Relaxed structures: RuCuAl4

The amount of Zn in RuCuAl4 was varied, by putting it in place of one Al atom in cells of 48, 24 and 12 atoms. In each cell the atoms and the lattice relaxed.

RuCuAl4 (P4/mmm), relaxed in LDA (GPAW):
{"group": "P4/mmm", "cell": {"a": 4.234, "c": 5.352}, "sites": [["Al", "4i", 0, 0.5, 0.2531], ["Cu", "1a", 0, 0, 0], ["Ru", "1b", 0, 0, 0.5]]}

Zn substituting for Al in RuCuAl4 (P4/mmm), 3.12% Zn, relaxed in r2SCAN (VASP):
{"group": "Fmm2", "cell": {"a": 17.075, "b": 17.097, "c": 10.805}, "sites": [["Al", "4a", 0, 0, 0.2413], ["Al", "4a", 0, 0, 0.5008], ["Al", "4a", 0, 0, 0.7483], ["Al", "8b", 0.25, 0.25, 0.0024], ["Al", "8b", 0.25, 0.25, 0.248], ["Al", "8c", 0, 0.2495, 0.7481], ["Al", "8c", 0, 0.2495, 0.5023], ["Al", "8d", 0.2486, 0, 0.5023], ["Al", "8d", 0.2496, 0, 0.7481], ["Al", "16e", 0.1245, 0.124, 0.0027], ["Al", "16e", 0.1249, 0.1246, 0.7482], ["Al", "16e", 0.125, 0.1262, 0.2482], ["Al", "16e", 0.125, 0.1245, 0.5022], ["Cu", "8c", 0, 0.1244, 0.375], ["Cu", "8c", 0, 0.1259, 0.8756], ["Cu", "16e", 0.2498, 0.125, 0.8752], ["Ru", "8c", 0, 0.1245, 0.6247], ["Ru", "8c", 0, 0.1271, 0.1267], ["Ru", "16e", 0.2499, 0.1249, 0.1251], ["Zn", "4a", 0, 0, 0.9964]]}

Zn substituting for Al in RuCuAl4 (P4/mmm), 3.12% Zn, relaxed in PBEsol (VASP):
{"group": "Fmm2", "cell": {"a": 17.042, "b": 17.062, "c": 10.791}, "sites": [["Al", "4a", 0, 0, 0.2417], ["Al", "4a", 0, 0, 0.5004], ["Al", "4a", 0, 0, 0.7489], ["Al", "8b", 0.25, 0.25, 0.0021], ["Al", "8b", 0.25, 0.25, 0.2483], ["Al", "8c", 0, 0.2494, 0.7486], ["Al", "8c", 0, 0.2496, 0.5021], ["Al", "8d", 0.2475, 0, 0.5019], ["Al", "8d", 0.2498, 0, 0.2484], ["Al", "16e", 0.1244, 0.122, 0.0023], ["Al", "16e", 0.1249, 0.1252, 0.7485], ["Al", "16e", 0.125, 0.1238, 0.5019], ["Al", "16e", 0.125, 0.127, 0.2486], ["Cu", "8c", 0, 0.1245, 0.375], ["Cu", "8c", 0, 0.1257, 0.8757], ["Cu", "16e", 0.2497, 0.125, 0.8752], ["Ru", "8c", 0, 0.1246, 0.6248], ["Ru", "8c", 0, 0.1268, 0.1267], ["Ru", "16e", 0.2499, 0.1249, 0.125], ["Zn", "4a", 0, 0, 0.9962]]}

Zn substituting for Al in RuCuAl4 (P4/mmm), 6.25% Zn, relaxed in r2SCAN (VASP):
24
Lattice="4.2842 4.2681 5.3951 -4.2842 4.2681 -5.3951 -4.2842 -4.2681 5.3951" pbc="T T T"
Al -4.295 2.132 -1.367
Al -2.142 4.268 -1.441
Cu -4.27 0 0.005
Cu -0.014 0 0.005
Cu -4.276 4.268 0.007
Cu -0.008 4.268 0.007
Zn -6.426 0 1.303
Al -2.142 0 1.384
Al -4.304 2.122 1.382
Al 0.02 2.122 1.382
Al -2.142 4.268 1.368
Al 0.02 6.414 1.382
Ru -4.257 0 2.72
Ru -0.028 0 2.72
Ru 0.003 4.268 2.694
Al -4.273 -2.136 4.029
Al -2.142 0 4.027
Al -4.273 2.136 4.029
Al -0.011 2.136 4.029
Al -2.142 4.268 4.022
Al 2.142 4.268 4.026
Al -2.142 0 6.77
Al -0.02 2.146 6.777
Ru -0.003 0 8.089

Zn substituting for Al in RuCuAl4 (P4/mmm), 6.25% Zn, relaxed in PBEsol (VASP):
24
Lattice="4.2724 4.2604 5.3868 -4.2724 4.2604 -5.3868 -4.2724 -4.2604 5.3868" pbc="T T T"
Al -4.285 2.128 -1.361
Al -2.136 4.26 -1.435
Cu -4.26 0 0.006
Cu -0.012 0 0.006
Cu -4.261 4.26 0.007
Cu -0.012 4.26 0.007
Zn -6.409 0 1.303
Al -2.136 0 1.377
Al -4.31 2.118 1.374
Al 0.038 2.118 1.374
Al -2.136 4.26 1.363
Al 0.038 6.403 1.374
Ru -4.247 0 2.714
Ru -0.025 0 2.714
Ru 0.003 4.26 2.69
Al -4.259 -2.132 4.026
Al -2.136 0 4.026
Al -4.259 2.132 4.026
Al -0.013 2.132 4.026
Al -2.136 4.26 4.025
Al 2.136 4.26 4.025
Al -2.136 0 6.754
Al -0.038 2.142 6.761
Ru -0.003 0 8.077

Zn substituting for Al in RuCuAl4 (P4/mmm), 12.5% Zn, relaxed in r2SCAN (VASP):
12
Lattice="-4.2869 4.2583 0 -4.2869 -4.2583 0 4.2869 0 5.389" pbc="T T T"
Cu -4.268 0 0.012
Cu -0.019 0 0.012
Zn -6.43 0 1.308
Al -4.287 -2.129 1.382
Al -2.143 0 1.37
Al -4.287 2.129 1.382
Ru -4.256 0 2.712
Ru -0.031 0 2.712
Al 0 -2.129 4.033
Al -2.143 0 4.031
Al 2.143 0 3.958
Al 0 2.129 4.033

Zn substituting for Al in RuCuAl4 (P4/mmm), 12.5% Zn, relaxed in PBEsol (VASP):
12
Lattice="-4.2744 4.2516 0 -4.2744 -4.2516 0 4.2744 0 5.3801" pbc="T T T"
Cu -4.257 0 0.013
Cu -0.017 0 0.013
Zn -6.412 0 1.304
Al -4.274 -2.126 1.376
Al -2.137 0 1.366
Al -4.274 2.126 1.376
Ru -4.246 0 2.707
Ru -0.028 0 2.707
Al 0 -2.126 4.029
Al -2.137 0 4.032
Al 2.137 0 3.952
Al 0 2.126 4.029

Zn substituting for Al in RuCuAl4 (P4/mmm), 12.5% Zn, relaxed in LDA (GPAW):
12
Lattice="-4.2343 4.2179 0 -4.2343 -4.2179 0 4.2343 0 5.3356" pbc="T T T"
Cu -4.222 0 0.013
Cu -0.013 0 0.013
Zn -6.351 0 1.293
Al -4.234 -2.109 1.36
Al -2.117 0 1.352
Al -4.234 2.109 1.36
Ru -4.209 0 2.683
Ru -0.025 0 2.683
Al 2.117 0 3.921
Al 0 -2.109 3.997
Al -2.117 0 4.006
Al 0 2.109 3.997
